Relaxed structures: HgCd2ZnO4

Films of HgCd2ZnO4 with (11-20) faces were cut to different thicknesses. Each has the bulk's composition, and bare surfaces. Indices refer to the conventional cell of the ordered crystal (P3m1). The in-plane lattice was held at the bulk's, and all atoms relaxed.

The (11-20) surface of HgCd2ZnO4 (P3m1), 3.5 Å film, relaxed in PBEsol:
16
Lattice="11.7014 0 0 0 6.0053 0 0 0 14.7334" pbc="T T F"
O 3.752 4.948 6.427
Hg 5.509 4.053 6.619
O 1.061 2.297 6.847
O 7.228 3.072 6.876
O 9.784 5.624 6.921
Cd 2.539 0.656 7.006
Cd 11.291 3.963 6.974
Zn 8.442 1.411 7.376
Zn 8.442 4.413 7.358
Cd 2.539 3.659 7.727
Cd 11.291 0.96 7.76
O 9.784 2.621 7.812
O 7.228 0.069 7.857
O 1.061 5.3 7.886
Hg 5.509 1.05 8.115
O 3.752 1.946 8.306

The (11-20) surface of HgCd2ZnO4 (P3m1), 5.2 Å film, relaxed in PBEsol:
24
Lattice="11.7014 0 0 0 6.0053 0 0 0 16.4668" pbc="T T F"
O 0.779 2.821 6.471
O 6.953 2.846 6.477
Hg 5.589 4.295 6.518
O 3.825 5.285 6.451
Cd 2.687 3.525 6.634
Cd 11.434 4.618 6.685
O 9.464 5.156 6.71
Zn 8.607 3.505 6.911
Cd 2.985 0.313 8.233
Zn 8.776 0.287 8.233
Hg 5.751 1.463 8.233
Cd 11.624 1.77 8.233
O 9.455 2.185 8.233
O 3.774 2.357 8.233
O 0.863 5.802 8.233
O 6.916 5.796 8.233
Zn 8.607 3.505 9.556
Cd 2.687 3.525 9.833
Cd 11.434 4.618 9.782
O 9.464 5.156 9.757
Hg 5.589 4.295 9.949
O 0.779 2.821 9.996
O 6.953 2.846 9.99
O 3.825 5.285 10.016

The (11-20) surface of HgCd2ZnO4 (P3m1), 6.9 Å film, relaxed in PBEsol:
32
Lattice="11.7014 0 0 0 6.0053 0 0 0 18.2002" pbc="T T F"
O 0.755 2.891 6.404
O 3.828 5.323 6.404
O 6.925 2.859 6.489
Hg 5.587 4.332 6.52
Cd 2.67 3.568 6.629
Cd 11.413 4.679 6.761
O 9.399 5.011 6.802
Zn 8.583 3.346 7.145
Zn 8.766 0.163 8.217
Cd 2.974 0.311 8.162
Hg 5.768 1.576 8.179
Cd 11.649 1.873 8.156
O 3.725 2.373 8.165
O 0.833 5.879 8.221
O 9.464 2.038 8.298
O 6.875 5.824 8.274
O 6.875 2.822 9.926
O 9.464 5.04 9.902
O 0.833 2.876 9.979
Zn 8.766 3.166 9.984
Cd 2.974 3.314 10.038
Hg 5.768 4.579 10.021
Cd 11.649 4.876 10.044
O 3.725 5.375 10.035
Zn 8.583 0.344 11.055
Cd 11.413 1.676 11.439
O 9.399 2.009 11.398
Cd 2.67 0.565 11.571
Hg 5.587 1.329 11.68
O 6.925 5.862 11.712
O 3.828 2.32 11.796
O 0.755 5.893 11.797

The (11-20) surface of HgCd2ZnO4 (P3m1), 8.7 Å film, relaxed in PBEsol:
40
Lattice="11.7014 0 0 0 6.0053 0 0 0 19.9336" pbc="T T F"
O 0.739 2.894 6.388
O 3.823 5.317 6.366
O 6.924 2.858 6.497
Hg 5.582 4.33 6.498
Cd 2.657 3.571 6.589
Cd 11.395 4.681 6.728
O 9.387 5 6.889
Zn 8.573 3.33 7.177
Cd 2.973 0.293 8.145
O 3.708 2.364 8.13
Hg 5.762 1.605 8.195
Cd 11.637 1.903 8.172
O 6.851 5.838 8.215
O 0.822 5.911 8.16
Zn 8.755 0.109 8.368
O 9.445 2.01 8.354
O 6.907 2.83 9.967
O 0.736 2.939 9.967
Zn 8.835 3.07 9.967
Cd 2.893 3.258 9.967
Hg 5.835 4.678 9.967
O 9.434 5.021 9.967
Cd 11.626 4.99 9.967
O 3.703 5.305 9.967
Zn 8.755 0.109 11.565
O 9.445 2.01 11.58
Hg 5.762 1.605 11.739
O 6.851 5.838 11.718
Cd 2.973 0.293 11.789
Cd 11.637 1.903 11.762
O 3.708 2.364 11.804
O 0.822 5.911 11.774
Zn 8.573 3.33 12.756
O 9.387 5 13.044
Cd 11.395 4.681 13.206
Cd 2.657 3.571 13.344
O 6.924 2.858 13.436
Hg 5.582 4.33 13.435
O 0.739 2.894 13.545
O 3.823 5.317 13.567
